Crystal record: ErNbO4 (Cmmm)

The starting structure is that of TiO2 (P4_2/mnm), with Ti replaced by equal parts of Er and Nb in one ordered arrangement.

Structure relaxed by PBE in the program VASP. Also run on that structure: the hybrid PBE0 (VASP). Relaxed separately: the machine-learned potential MACE-MPA-0.

Computing times, on virtual CPUs of a shared server
Method | k-points | One run
PBE (VASP) | 5×5×8 | 12 min on 2 CPUs
PBE0 (VASP) | 3×3×4 | 11 min on 12 CPUs
MACE-MPA-0 | n/a | under 1 s on 1 CPU
One run is the wall time to compute the 6-atom cell from scratch, at fixed geometry with those k-points, plus any analysis of its bands, orbitals and charges, which differs between methods.

A machine-learned potential finds that this structure, once disturbed, distorts and gains at least 32 meV per atom. PBE: The 4f electrons are frozen in the core as in Yb3+, so there are no 4f levels or moments; without U the 4f levels lie too near the Fermi level. PBE0: The 4f electrons are frozen in the core as in Yb3+, so there are no 4f levels or moments; an open 4f shell can settle in one of several states. The spins were started parallel, and another order may lie lower.

The crystal is orthorhombic, Cmmm (No. 65), with a = 6.960 Å, b = 7.168 Å, c = 3.226 Å. Its sites are O 4h (0.281, 0, 1/2), 4i (0, 0.178, 0); Nb 2d (0, 0, 1/2); Er 2b (0, 1/2, 0). Er has 6 O at 2.22 to 2.31 Å; Nb has 6 O at 1.95 to 2.06 Å.

At 0 K, MACE-MPA-0 finds it unstable, with imaginary vibration at the zone centre (down to 203i cm⁻¹).

Band gap (eV): PBE gives 0.67, PBE0 gives 4.59
Formation energy (eV/atom): PBE gives −2.972, MACE-MPA-0 gives −3.181
Spin moment per atom (μB): PBE gives 0.50, PBE0 gives 0.50
Volume per atom (Å³): PBE gives 13.41, MACE-MPA-0 gives 13.47
Bulk modulus (GPa): MACE-MPA-0 gives 164

In PBE the valence edge is mainly Er f; the conduction edge is mainly Er f. mBJ in the program VASP has no result, as it failed a test of convergence.